Relaxed structures: RhPt2

Biaxial strain was applied to RhPt2 in the (0001) plane. Positive strain is tensile. Indices refer to the conventional cell of the ordered crystal (P-3m1). On the cubic axes of the simpler crystal in which Rh and Pt aren't told apart, (0001) is of the type {111}. The atoms and the rest of the lattice relaxed, so that the only stress is the imposed one.

RhPt2 (P-3m1), relaxed in PBE (VASP):
{"group": "P-3m1", "cell": {"a": 2.777, "c": 6.787}, "sites": [["Pt", "2d", "1/3", "2/3", 0.6719], ["Rh", "1a", 0, 0, 0]]}

RhPt2 (P-3m1), +0.75% biaxial strain in the (0001) plane, relaxed in PBE (VASP):
{"group": "P-3m1", "cell": {"a": 2.798, "c": 6.739}, "sites": [["Pt", "2d", "1/3", "2/3", 0.6718], ["Rh", "1a", 0, 0, 0]]}

RhPt2 (P-3m1), +1.5% biaxial strain in the (0001) plane, relaxed in PBE (VASP):
{"group": "P-3m1", "cell": {"a": 2.819, "c": 6.694}, "sites": [["Pt", "2d", "1/3", "2/3", 0.6716], ["Rh", "1a", 0, 0, 0]]}

RhPt2 (P-3m1), +2.25% biaxial strain in the (0001) plane, relaxed in PBE (VASP):
{"group": "P-3m1", "cell": {"a": 2.839, "c": 6.652}, "sites": [["Pt", "2d", "1/3", "2/3", 0.6715], ["Rh", "1a", 0, 0, 0]]}

RhPt2 (P-3m1), +2.25% biaxial strain in the (0001) plane, other dimensions held, relaxed in PBE (VASP):
{"group": "P-3m1", "cell": {"a": 2.839, "c": 6.787}, "sites": [["Pt", "2d", "1/3", "2/3", 0.672], ["Rh", "1a", 0, 0, 0]]}
